Relaxed structures: Cu2SnS3

Hydrostatic pressure was applied to Cu2SnS3. The atoms and the lattice relaxed at each pressure.

Cu2SnS3 (Imm2), relaxed in BEEF-vdW (VASP):
{"group": "Imm2", "cell": {"a": 3.955, "b": 11.7, "c": 5.474}, "sites": [["Cu", "4d", 0, 0.3277, 0.9993], ["S", "2b", 0, 0.5, 0.2352], ["S", "4d", 0, 0.1753, 0.2737], ["Sn", "2a", 0, 0, 0.0295]]}

Cu2SnS3 (Imm2), relaxed in HSE03 (our DFT code):
{"group": "Imm2", "cell": {"a": 3.894, "b": 11.565, "c": 5.436}, "sites": [["Cu", "4d", 0, 0.3289, 0.0013], ["S", "2b", 0, 0.5, 0.756], ["S", "4d", 0, 0.1734, 0.7312], ["Sn", "2a", 0, 0, 0.9684]]}

Cu2SnS3 (Imm2), relaxed in LDA (CP2K):
{"group": "Imm2", "cell": {"a": 3.816, "b": 11.293, "c": 5.294}, "sites": [["Cu", "4d", 0, 0.3297, 0], ["S", "2b", 0, 0.5, 0.2278], ["S", "4d", 0, 0.178, 0.2761], ["Sn", "2a", 0, 0, 0.0306]]}

Cu2SnS3 (Imm2), at 3 GPa, relaxed in r2SCAN (our DFT code):
{"group": "Imm2", "cell": {"a": 3.831, "b": 11.354, "c": 5.313}, "sites": [["Cu", "4d", 0, 0.3295, 0.0002], ["S", "2b", 0, 0.5, 0.231], ["S", "4d", 0, 0.1769, 0.2746], ["Sn", "2a", 0, 0, 0.0299]]}

Cu2SnS3 (Imm2), at 3 GPa, relaxed in PBEsol (our DFT code):
{"group": "Imm2", "cell": {"a": 3.808, "b": 11.282, "c": 5.268}, "sites": [["Cu", "4d", 0, 0.3298, 0.9999], ["S", "2b", 0, 0.5, 0.2254], ["S", "4d", 0, 0.179, 0.2775], ["Sn", "2a", 0, 0, 0.0304]]}

Cu2SnS3 (Imm2), at 3 GPa, relaxed in BEEF-vdW (VASP):
{"group": "Imm2", "cell": {"a": 3.899, "b": 11.53, "c": 5.389}, "sites": [["Cu", "4d", 0, 0.3287, 0.0007], ["S", "2b", 0, 0.5, 0.767], ["S", "4d", 0, 0.1762, 0.7254], ["Sn", "2a", 0, 0, 0.9702]]}

Cu2SnS3 (Imm2), at 3 GPa, relaxed in r2SCAN+SOC (our DFT code):
{"group": "Imm2", "cell": {"a": 3.83, "b": 11.352, "c": 5.314}, "sites": [["Cu", "4d", 0, 0.3295, 0.0002], ["S", "2b", 0, 0.5, 0.2311], ["S", "4d", 0, 0.1769, 0.2745], ["Sn", "2a", 0, 0, 0.03]]}

Cu2SnS3 (Imm2), at 3 GPa, relaxed in HSE06 (our DFT code):
{"group": "Imm2", "cell": {"a": 3.843, "b": 11.403, "c": 5.353}, "sites": [["Cu", "4d", 0, 0.3298, 0.9991], ["S", "2b", 0, 0.5, 0.2414], ["S", "4d", 0, 0.1743, 0.2699], ["Sn", "2a", 0, 0, 0.0312]]}

Cu2SnS3 (Imm2), at 6 GPa, relaxed in r2SCAN (our DFT code):
{"group": "Imm2", "cell": {"a": 3.793, "b": 11.239, "c": 5.254}, "sites": [["Cu", "4d", 0, 0.3299, 0], ["S", "2b", 0, 0.5, 0.7702], ["S", "4d", 0, 0.1776, 0.7247], ["Sn", "2a", 0, 0, 0.9698]]}

Cu2SnS3 (Imm2), at 6 GPa, relaxed in PBEsol (our DFT code):
{"group": "Imm2", "cell": {"a": 3.773, "b": 11.172, "c": 5.21}, "sites": [["Cu", "4d", 0, 0.3302, 0.9994], ["S", "2b", 0, 0.5, 0.2249], ["S", "4d", 0, 0.1796, 0.278], ["Sn", "2a", 0, 0, 0.0309]]}

Cu2SnS3 (Imm2), at 6 GPa, relaxed in BEEF-vdW (VASP):
{"group": "Imm2", "cell": {"a": 3.856, "b": 11.393, "c": 5.317}, "sites": [["Cu", "4d", 0, 0.3292, 0.0009], ["S", "2b", 0, 0.5, 0.7685], ["S", "4d", 0, 0.1769, 0.7246], ["Sn", "2a", 0, 0, 0.9701]]}

Cu2SnS3 (Imm2), at 6 GPa, relaxed in r2SCAN+SOC (our DFT code):
{"group": "Imm2", "cell": {"a": 3.792, "b": 11.237, "c": 5.255}, "sites": [["Cu", "4d", 0, 0.3299, 0], ["S", "2b", 0, 0.5, 0.2299], ["S", "4d", 0, 0.1776, 0.2752], ["Sn", "2a", 0, 0, 0.0302]]}

Cu2SnS3 (Imm2), at 6 GPa, relaxed in HSE06 (our DFT code):
{"group": "Imm2", "cell": {"a": 3.806, "b": 11.278, "c": 5.286}, "sites": [["Cu", "4d", 0, 0.3303, 0.0009], ["S", "2b", 0, 0.5, 0.7609], ["S", "4d", 0, 0.1753, 0.7289], ["Sn", "2a", 0, 0, 0.9689]]}

Cu2SnS3 (Imm2), at 12 GPa, relaxed in r2SCAN (our DFT code):
{"group": "Imm2", "cell": {"a": 3.734, "b": 11.051, "c": 5.154}, "sites": [["Cu", "4d", 0, 0.3306, 0.9991], ["S", "2b", 0, 0.5, 0.2286], ["S", "4d", 0, 0.1788, 0.2764], ["Sn", "2a", 0, 0, 0.031]]}

Cu2SnS3 (Imm2), at 12 GPa, relaxed in PBEsol (our DFT code):
{"group": "Imm2", "cell": {"a": 3.719, "b": 10.994, "c": 5.11}, "sites": [["Cu", "4d", 0, 0.331, 0.998], ["S", "2b", 0, 0.5, 0.2247], ["S", "4d", 0, 0.1808, 0.2788], ["Sn", "2a", 0, 0, 0.0322]]}

Cu2SnS3 (Imm2), at 12 GPa, relaxed in BEEF-vdW (VASP):
{"group": "Imm2", "cell": {"a": 3.79, "b": 11.173, "c": 5.2}, "sites": [["Cu", "4d", 0, 0.3302, 0.998], ["S", "2b", 0, 0.5, 0.2303], ["S", "4d", 0, 0.1783, 0.2767], ["Sn", "2a", 0, 0, 0.0309]]}

Cu2SnS3 (Imm2), at 12 GPa, relaxed in HSE03 (our DFT code):
{"group": "Imm2", "cell": {"a": 3.75, "b": 11.085, "c": 5.176}, "sites": [["Cu", "4d", 0, 0.331, 0.9986], ["S", "2b", 0, 0.5, 0.2356], ["S", "4d", 0, 0.1769, 0.2733], ["Sn", "2a", 0, 0, 0.0312]]}

Cu2SnS3 (Imm2), at 12 GPa, relaxed in HSE06 (our DFT code):
{"group": "Imm2", "cell": {"a": 3.747, "b": 11.079, "c": 5.175}, "sites": [["Cu", "4d", 0, 0.3311, 0.9985], ["S", "2b", 0, 0.5, 0.2362], ["S", "4d", 0, 0.1768, 0.273], ["Sn", "2a", 0, 0, 0.0313]]}

Cu2SnS3 (Imm2), at 12 GPa, relaxed in LDA (CP2K):
{"group": "Imm2", "cell": {"a": 3.69, "b": 10.897, "c": 5.088}, "sites": [["Cu", "4d", 0, 0.3311, 0.9981], ["S", "2b", 0, 0.5, 0.2275], ["S", "4d", 0, 0.1799, 0.2773], ["Sn", "2a", 0, 0, 0.0323]]}
